Relaxed structures: ZnSnO3

One point defect at a time was put into ZnSnO3: Zn vacancy; O interstitial. The perfect cell has 40 atoms. Its lattice was held, and the atoms relaxed.

A neutral Zn vacancy in ZnSnO3 (R-3), 40-atom cell, spin-polarized, relaxed in PBE (VASP):
{"group": "R3", "cell": {"a": 10.757, "c": 14.292}, "sites": [["O", "9b", 0.0022, 0.8516, 0.2485], ["O", "9b", 0.0037, 0.3506, 0.251], ["O", "9b", 0.0146, 0.1809, 0.0859], ["O", "9b", 0.0166, 0.8172, 0.5835], ["O", "9b", 0.0189, 0.6841, 0.0826], ["O", "9b", 0.1622, 0.0052, 0.7545], ["O", "9b", 0.1659, 0.4844, 0.0883], ["O", "9b", 0.1717, 0.6796, 0.5776], ["Sn", "3a", 0, 0, 0.1482], ["Sn", "3a", 0, 0, 0.8377], ["Sn", "9b", 0.0004, 0.4998, 0.8526], ["Sn", "9b", 0.0018, 0.5032, 0.1502], ["Zn", "3a", 0, 0, 0.365], ["Zn", "9b", 0.0033, 0.5032, 0.6353], ["Zn", "9b", 0.008, 0.5041, 0.3616]]}

A neutral O interstitial in ZnSnO3 (R-3), 40-atom cell, relaxed in PBE (VASP):
41
Lattice="-5.3784 3.1052 -4.7641 5.3784 3.1052 -4.7641 0 -6.2104 -4.7641" pbc="T T T"
Sn 0.028 -0.019 -12.163
O 0.834 -1.44 -10.788
O -1.582 0.065 -10.735
O 0.857 1.374 -10.744
Zn 2.723 -1.592 -10.011
Zn 0.028 3.102 -10.036
Zn -2.797 -1.352 -9.914
Zn 0.035 0.005 -9.068
O 1.691 3.009 -8.353
O -0.688 4.506 -8.365
O 1.861 -2.991 -8.323
O -3.502 -2.946 -8.316
O 4.322 -1.633 -8.333
O -1.047 -1.533 -8.268
O -3.507 -0.16 -8.333
O 1.946 -0.157 -8.347
O -0.838 1.716 -8.276
Sn -2.718 1.524 -7.464
Sn -0.004 -3.107 -7.425
Sn 2.754 1.502 -7.397
Sn 0.113 3.078 -6.954
Sn -2.674 -1.565 -6.888
Sn 2.702 -1.58 -6.939
O -2.245 3.362 -6.405
O 0.718 -4.502 -5.969
O -1.619 -3.077 -5.984
O 0.863 -1.732 -6.019
O -1.911 0.142 -6.017
O 3.518 0.078 -6.003
O 1.155 1.535 -6.03
O -4.275 1.567 -6.007
O 3.571 2.897 -5.978
O -1.284 2.69 -5.443
Zn 0.028 -0.005 -5.256
Zn -0.06 -3.127 -4.355
Zn -2.666 1.508 -4.254
Zn 2.734 1.512 -4.319
O 1.585 -0.077 -3.65
O -0.811 -1.416 -3.561
O -0.762 1.37 -3.482
Sn 0.038 -0.009 -2.132
